Relaxed structures: Zr6CuGa2

In Zr6CuGa2, one Ga atom in 12 was replaced by Ge, Cd or Sn. All runs used one cell of 54 atoms, in which the atoms and the lattice relaxed.

Zr6CuGa2 (P31m), relaxed in r2SCAN:
{"group": "P31m", "cell": {"a": 7.802, "c": 3.45}, "sites": [["Cu", "1a", 0, 0, 0.9996], ["Ga", "2b", "1/3", "2/3", 0.5001], ["Zr", "3c", 0, 0.2606, 0.5001], ["Zr", "3c", 0, 0.5967, 0]]}

Zr6CuGa2 (P31m), relaxed in PBEsol:
{"group": "P31m", "cell": {"a": 7.713, "c": 3.411}, "sites": [["Cu", "1a", 0, 0, 0.0003], ["Ga", "2b", "1/3", "2/3", 0.5002], ["Zr", "3c", 0, 0.4031, 0], ["Zr", "3c", 0, 0.7377, 0.4998]]}

Zr6CuGa2 (P31m), relaxed in HSE06:
{"group": "P31m", "cell": {"a": 7.832, "c": 3.432}, "sites": [["Cu", "1a", 0, 0, 0.0003], ["Ga", "2b", "1/3", "2/3", 0.4996], ["Zr", "3c", 0, 0.4024, 0], ["Zr", "3c", 0, 0.7382, 0.5002]]}

Zr6CuGa2 (P31m), relaxed in HSEsol:
{"group": "P31m", "cell": {"a": 7.765, "c": 3.404}, "sites": [["Cu", "1a", 0, 0, 0.0005], ["Ga", "2b", "1/3", "2/3", 0.4994], ["Zr", "3c", 0, 0.4027, 0.9999], ["Zr", "3c", 0, 0.7382, 0.5003]]}

Ge substituting for Ga in Zr6CuGa2 (P31m), 1 in 12, relaxed in r2SCAN:
{"group": "R3", "cell": {"a": 13.477, "c": 20.794}, "sites": [["Cu", "9b", 0.0001, 0.665, 0.8328], ["Cu", "9b", 0.0021, 0.667, 0.3338], ["Ga", "3a", 0, 0, 0.0827], ["Ga", "3a", 0, 0, 0.2515], ["Ga", "3a", 0, 0, 0.4107], ["Ga", "3a", 0, 0, 0.7557], ["Ga", "3a", 0, 0, 0.9158], ["Ga", "9b", 0.0002, 0.3333, 0.7502], ["Ga", "9b", 0.0007, 0.3306, 0.5831], ["Ge", "3a", 0, 0, 0.5836], ["Zr", "9b", 0.0626, 0.1944, 0.6681], ["Zr", "9b", 0.063, 0.194, 0.4984], ["Zr", "9b", 0.064, 0.1987, 0.9982], ["Zr", "9b", 0.064, 0.1985, 0.1677], ["Zr", "9b", 0.0652, 0.2012, 0.8353], ["Zr", "9b", 0.0659, 0.2023, 0.3323], ["Zr", "9b", 0.1717, 0.7537, 0.5836], ["Zr", "9b", 0.1729, 0.7533, 0.9167], ["Zr", "9b", 0.1733, 0.7536, 0.4183], ["Zr", "9b", 0.1737, 0.7543, 0.082], ["Zr", "9b", 0.1744, 0.7539, 0.7499], ["Zr", "9b", 0.1745, 0.7526, 0.2498]]}

Ge substituting for Ga in Zr6CuGa2 (P31m), 1 in 12, relaxed in PBEsol:
{"group": "R3", "cell": {"a": 13.315, "c": 20.589}, "sites": [["Cu", "9b", 0.0015, 0.6676, 0.1665], ["Cu", "9b", 0.0018, 0.6679, 0.3334], ["Ga", "3a", 0, 0, 0.0829], ["Ga", "3a", 0, 0, 0.2485], ["Ga", "3a", 0, 0, 0.4121], ["Ga", "3a", 0, 0, 0.7549], ["Ga", "3a", 0, 0, 0.918], ["Ga", "9b", 0.0005, 0.3308, 0.5833], ["Ga", "9b", 0.0016, 0.3339, 0.4166], ["Ge", "3a", 0, 0, 0.5836], ["Zr", "9b", 0.0626, 0.1941, 0.6678], ["Zr", "9b", 0.0632, 0.1944, 0.4992], ["Zr", "9b", 0.0643, 0.1997, 0], ["Zr", "9b", 0.0646, 0.1998, 0.1659], ["Zr", "9b", 0.0647, 0.2, 0.8355], ["Zr", "9b", 0.0657, 0.2006, 0.3316], ["Zr", "9b", 0.1732, 0.7543, 0.5841], ["Zr", "9b", 0.1741, 0.7543, 0.7498], ["Zr", "9b", 0.1744, 0.7539, 0.4183], ["Zr", "9b", 0.1747, 0.7543, 0.9161], ["Zr", "9b", 0.1753, 0.7531, 0.2498], ["Zr", "9b", 0.1754, 0.7547, 0.0821]]}

Ge substituting for Ga in Zr6CuGa2 (P31m), 1 in 12, relaxed in HSE06:
{"group": "R3", "cell": {"a": 13.538, "c": 20.659}, "sites": [["Cu", "9b", 0.0015, 0.664, 0.4982], ["Cu", "9b", 0.0017, 0.6715, 0.335], ["Ga", "3a", 0, 0, 0.0737], ["Ga", "3a", 0, 0, 0.4257], ["Ga", "3a", 0, 0, 0.5785], ["Ga", "3a", 0, 0, 0.7492], ["Ga", "3a", 0, 0, 0.9231], ["Ga", "9b", 0.0002, 0.3314, 0.7506], ["Ga", "9b", 0.0016, 0.329, 0.2496], ["Ge", "3a", 0, 0, 0.2499], ["Zr", "9b", 0.0627, 0.1935, 0.336], ["Zr", "9b", 0.0633, 0.1929, 0.1628], ["Zr", "9b", 0.064, 0.1975, 0.8381], ["Zr", "9b", 0.0641, 0.1977, 0.6609], ["Zr", "9b", 0.0666, 0.2042, 0.5035], ["Zr", "9b", 0.0672, 0.2061, 0.999], ["Zr", "9b", 0.1704, 0.7531, 0.2492], ["Zr", "9b", 0.1719, 0.7527, 0.5845], ["Zr", "9b", 0.1736, 0.7545, 0.7477], ["Zr", "9b", 0.1741, 0.7541, 0.0855], ["Zr", "9b", 0.1757, 0.7527, 0.9162], ["Zr", "9b", 0.1781, 0.7547, 0.4166]]}

Ge substituting for Ga in Zr6CuGa2 (P31m), 1 in 12, relaxed in HSEsol:
{"group": "R3", "cell": {"a": 13.425, "c": 20.475}, "sites": [["Cu", "9b", 0.0016, 0.6641, 0.498], ["Cu", "9b", 0.0016, 0.6713, 0.3351], ["Ga", "3a", 0, 0, 0.0736], ["Ga", "3a", 0, 0, 0.4258], ["Ga", "3a", 0, 0, 0.5783], ["Ga", "3a", 0, 0, 0.7492], ["Ga", "3a", 0, 0, 0.9235], ["Ga", "9b", 0.0001, 0.3313, 0.7506], ["Ga", "9b", 0.0016, 0.3288, 0.2497], ["Ge", "3a", 0, 0, 0.25], ["Zr", "9b", 0.0625, 0.1934, 0.3361], ["Zr", "9b", 0.0631, 0.1927, 0.1627], ["Zr", "9b", 0.0637, 0.1972, 0.8382], ["Zr", "9b", 0.0638, 0.1975, 0.6609], ["Zr", "9b", 0.0667, 0.2044, 0.5033], ["Zr", "9b", 0.0672, 0.2063, 0.9991], ["Zr", "9b", 0.1703, 0.7531, 0.2493], ["Zr", "9b", 0.1718, 0.7525, 0.5844], ["Zr", "9b", 0.1737, 0.7547, 0.7478], ["Zr", "9b", 0.1741, 0.7542, 0.0855], ["Zr", "9b", 0.1755, 0.7525, 0.9161], ["Zr", "9b", 0.1782, 0.7547, 0.4165]]}

Cd substituting for Ga in Zr6CuGa2 (P31m), 1 in 12, relaxed in r2SCAN:
{"group": "R3", "cell": {"a": 13.551, "c": 20.704}, "sites": [["Cd", "3a", 0, 0, 0.2512], ["Cu", "9b", 0.0011, 0.667, 0.4998], ["Cu", "9b", 0.0026, 0.6676, 0.3334], ["Ga", "3a", 0, 0, 0.0821], ["Ga", "3a", 0, 0, 0.4169], ["Ga", "3a", 0, 0, 0.5793], ["Ga", "3a", 0, 0, 0.7502], ["Ga", "3a", 0, 0, 0.921], ["Ga", "9b", 0.0008, 0.3337, 0.2499], ["Ga", "9b", 0.002, 0.3307, 0.7502], ["Zr", "9b", 0.0634, 0.1968, 0.8364], ["Zr", "9b", 0.0638, 0.1967, 0.6643], ["Zr", "9b", 0.0645, 0.201, 0.001], ["Zr", "9b", 0.065, 0.2012, 0.4985], ["Zr", "9b", 0.0654, 0.2019, 0.1624], ["Zr", "9b", 0.066, 0.2042, 0.3376], ["Zr", "9b", 0.172, 0.7559, 0.9168], ["Zr", "9b", 0.1727, 0.7528, 0.7505], ["Zr", "9b", 0.1729, 0.753, 0.584], ["Zr", "9b", 0.1732, 0.7527, 0.0825], ["Zr", "9b", 0.1738, 0.7531, 0.249], ["Zr", "9b", 0.1756, 0.7531, 0.4171]]}

Cd substituting for Ga in Zr6CuGa2 (P31m), 1 in 12, relaxed in PBEsol:
{"group": "R3", "cell": {"a": 13.409, "c": 20.419}, "sites": [["Cd", "3a", 0, 0, 0.5834], ["Cu", "9b", 0, 0.6658, 0.4996], ["Cu", "9b", 0.0018, 0.6668, 0.667], ["Ga", "3a", 0, 0, 0.0834], ["Ga", "3a", 0, 0, 0.2526], ["Ga", "3a", 0, 0, 0.4177], ["Ga", "3a", 0, 0, 0.7489], ["Ga", "3a", 0, 0, 0.9142], ["Ga", "9b", 0.0005, 0.3345, 0.5833], ["Ga", "9b", 0.0012, 0.3311, 0.0833], ["Zr", "9b", 0.0639, 0.1975, 0.1687], ["Zr", "9b", 0.0641, 0.1995, 0.3344], ["Zr", "9b", 0.0643, 0.1975, 0.9985], ["Zr", "9b", 0.0649, 0.2001, 0.832], ["Zr", "9b", 0.0664, 0.2037, 0.4972], ["Zr", "9b", 0.0667, 0.2044, 0.6692], ["Zr", "9b", 0.1727, 0.7569, 0.2501], ["Zr", "9b", 0.1743, 0.7536, 0.0841], ["Zr", "9b", 0.1744, 0.7536, 0.9173], ["Zr", "9b", 0.175, 0.7533, 0.5827], ["Zr", "9b", 0.1751, 0.7538, 0.4155], ["Zr", "9b", 0.1764, 0.7538, 0.7504]]}

Cd substituting for Ga in Zr6CuGa2 (P31m), 1 in 12, relaxed in HSE06:
{"group": "R3", "cell": {"a": 13.595, "c": 20.624}, "sites": [["Cd", "3a", 0, 0, 0.585], ["Cu", "9b", 0.0003, 0.6696, 0.1668], ["Cu", "9b", 0.0035, 0.6695, 0.6663], ["Ga", "3a", 0, 0, 0.0822], ["Ga", "3a", 0, 0, 0.2587], ["Ga", "3a", 0, 0, 0.4123], ["Ga", "3a", 0, 0, 0.7528], ["Ga", "3a", 0, 0, 0.9098], ["Ga", "9b", 0.0006, 0.3321, 0.5829], ["Ga", "9b", 0.0029, 0.329, 0.0841], ["Zr", "9b", 0.0633, 0.1947, 0.1713], ["Zr", "9b", 0.0644, 0.1965, 0.9951], ["Zr", "9b", 0.0653, 0.2005, 0.4932], ["Zr", "9b", 0.0655, 0.204, 0.3357], ["Zr", "9b", 0.0657, 0.204, 0.6731], ["Zr", "9b", 0.0659, 0.2038, 0.8319], ["Zr", "9b", 0.1719, 0.7522, 0.0833], ["Zr", "9b", 0.1731, 0.7527, 0.4166], ["Zr", "9b", 0.1735, 0.7532, 0.9178], ["Zr", "9b", 0.174, 0.7538, 0.5815], ["Zr", "9b", 0.1742, 0.7564, 0.25], ["Zr", "9b", 0.1779, 0.7537, 0.7501]]}

Cd substituting for Ga in Zr6CuGa2 (P31m), 1 in 12, relaxed in HSEsol:
{"group": "R3", "cell": {"a": 13.474, "c": 20.451}, "sites": [["Cd", "3a", 0, 0, 0.5844], ["Cu", "9b", 0.0006, 0.6702, 0.1664], ["Cu", "9b", 0.0034, 0.67, 0.6665], ["Ga", "3a", 0, 0, 0.082], ["Ga", "3a", 0, 0, 0.2597], ["Ga", "3a", 0, 0, 0.4115], ["Ga", "3a", 0, 0, 0.7546], ["Ga", "3a", 0, 0, 0.9087], ["Ga", "9b", 0.0006, 0.3315, 0.5831], ["Ga", "9b", 0.0028, 0.3284, 0.084], ["Zr", "9b", 0.0628, 0.1943, 0.1721], ["Zr", "9b", 0.064, 0.1961, 0.994], ["Zr", "9b", 0.065, 0.2002, 0.4928], ["Zr", "9b", 0.0652, 0.2029, 0.6734], ["Zr", "9b", 0.0657, 0.2048, 0.3357], ["Zr", "9b", 0.0662, 0.2049, 0.8326], ["Zr", "9b", 0.1718, 0.7523, 0.0831], ["Zr", "9b", 0.1731, 0.7525, 0.4169], ["Zr", "9b", 0.1732, 0.7534, 0.5814], ["Zr", "9b", 0.1734, 0.753, 0.9181], ["Zr", "9b", 0.1745, 0.7562, 0.2498], ["Zr", "9b", 0.1783, 0.7535, 0.7499]]}

Sn substituting for Ga in Zr6CuGa2 (P31m), 1 in 12, relaxed in r2SCAN:
{"group": "R3", "cell": {"a": 13.534, "c": 20.78}, "sites": [["Cu", "9b", 0.0005, 0.6659, 0.833], ["Cu", "9b", 0.0023, 0.6687, 0.6668], ["Ga", "3a", 0, 0, 0.0827], ["Ga", "3a", 0, 0, 0.2535], ["Ga", "3a", 0, 0, 0.4136], ["Ga", "3a", 0, 0, 0.7532], ["Ga", "3a", 0, 0, 0.9137], ["Ga", "9b", 0.0007, 0.3325, 0.5832], ["Ga", "9b", 0.0011, 0.3311, 0.0835], ["Sn", "3a", 0, 0, 0.5836], ["Zr", "9b", 0.0634, 0.1969, 0.169], ["Zr", "9b", 0.0637, 0.1972, 0.9974], ["Zr", "9b", 0.0647, 0.2013, 0.3339], ["Zr", "9b", 0.0649, 0.2007, 0.4956], ["Zr", "9b", 0.0652, 0.2016, 0.8333], ["Zr", "9b", 0.0653, 0.202, 0.6708], ["Zr", "9b", 0.1714, 0.7559, 0.2501], ["Zr", "9b", 0.1722, 0.7537, 0.0823], ["Zr", "9b", 0.1727, 0.753, 0.9172], ["Zr", "9b", 0.1727, 0.7532, 0.4171], ["Zr", "9b", 0.1729, 0.7533, 0.5826], ["Zr", "9b", 0.1753, 0.7533, 0.7506]]}

Sn substituting for Ga in Zr6CuGa2 (P31m), 1 in 12, relaxed in PBEsol:
{"group": "R3", "cell": {"a": 13.38, "c": 20.55}, "sites": [["Cu", "9b", 0.0002, 0.6663, 0.8329], ["Cu", "9b", 0.0015, 0.6679, 0.667], ["Ga", "3a", 0, 0, 0.0829], ["Ga", "3a", 0, 0, 0.2519], ["Ga", "3a", 0, 0, 0.4147], ["Ga", "3a", 0, 0, 0.752], ["Ga", "3a", 0, 0, 0.9152], ["Ga", "9b", 0.0003, 0.3344, 0.2498], ["Ga", "9b", 0.0007, 0.3316, 0.0835], ["Sn", "3a", 0, 0, 0.5834], ["Zr", "9b", 0.0636, 0.1976, 0.1682], ["Zr", "9b", 0.0638, 0.1978, 0.9985], ["Zr", "9b", 0.0645, 0.2004, 0.3335], ["Zr", "9b", 0.0649, 0.2004, 0.8335], ["Zr", "9b", 0.0655, 0.2015, 0.4965], ["Zr", "9b", 0.0659, 0.2024, 0.6699], ["Zr", "9b", 0.1721, 0.7567, 0.25], ["Zr", "9b", 0.1739, 0.7544, 0.0825], ["Zr", "9b", 0.1741, 0.7536, 0.583], ["Zr", "9b", 0.1741, 0.7537, 0.917], ["Zr", "9b", 0.1744, 0.754, 0.417], ["Zr", "9b", 0.1759, 0.7538, 0.7506]]}

Sn substituting for Ga in Zr6CuGa2 (P31m), 1 in 12, relaxed in HSE06:
{"group": "R3", "cell": {"a": 13.583, "c": 20.672}, "sites": [["Cu", "9b", 0.0012, 0.6631, 0.3334], ["Cu", "9b", 0.0019, 0.6708, 0.1662], ["Ga", "3a", 0, 0, 0.0825], ["Ga", "3a", 0, 0, 0.2577], ["Ga", "3a", 0, 0, 0.4101], ["Ga", "3a", 0, 0, 0.7574], ["Ga", "3a", 0, 0, 0.9094], ["Ga", "9b", 0.001, 0.3308, 0.5837], ["Ga", "9b", 0.0017, 0.3293, 0.0835], ["Sn", "3a", 0, 0, 0.5833], ["Zr", "9b", 0.0633, 0.1959, 0.1717], ["Zr", "9b", 0.0642, 0.1962, 0.9938], ["Zr", "9b", 0.0647, 0.1994, 0.4932], ["Zr", "9b", 0.0649, 0.2001, 0.6726], ["Zr", "9b", 0.0661, 0.2045, 0.3351], ["Zr", "9b", 0.0666, 0.2053, 0.8342], ["Zr", "9b", 0.1716, 0.7534, 0.0816], ["Zr", "9b", 0.1725, 0.7533, 0.5816], ["Zr", "9b", 0.1728, 0.7531, 0.9181], ["Zr", "9b", 0.173, 0.7534, 0.4181], ["Zr", "9b", 0.1736, 0.7565, 0.2499], ["Zr", "9b", 0.1781, 0.7541, 0.75]]}

Sn substituting for Ga in Zr6CuGa2 (P31m), 1 in 12, relaxed in HSEsol:
{"group": "R3", "cell": {"a": 13.466, "c": 20.502}, "sites": [["Cu", "9b", 0.0014, 0.6632, 0.3338], ["Cu", "9b", 0.0016, 0.6706, 0.1656], ["Ga", "3a", 0, 0, 0.0824], ["Ga", "3a", 0, 0, 0.2583], ["Ga", "3a", 0, 0, 0.4099], ["Ga", "3a", 0, 0, 0.7578], ["Ga", "3a", 0, 0, 0.9093], ["Ga", "9b", 0.0009, 0.3304, 0.5837], ["Ga", "9b", 0.0014, 0.3291, 0.0835], ["Sn", "3a", 0, 0, 0.5831], ["Zr", "9b", 0.0629, 0.1955, 0.1719], ["Zr", "9b", 0.0639, 0.1963, 0.9937], ["Zr", "9b", 0.0646, 0.1998, 0.6724], ["Zr", "9b", 0.0646, 0.1994, 0.4932], ["Zr", "9b", 0.0662, 0.2049, 0.335], ["Zr", "9b", 0.0666, 0.2055, 0.8347], ["Zr", "9b", 0.1717, 0.7535, 0.0815], ["Zr", "9b", 0.172, 0.753, 0.5816], ["Zr", "9b", 0.1727, 0.7528, 0.9181], ["Zr", "9b", 0.1729, 0.756, 0.2496], ["Zr", "9b", 0.1734, 0.7534, 0.4181], ["Zr", "9b", 0.1784, 0.754, 0.75]]}
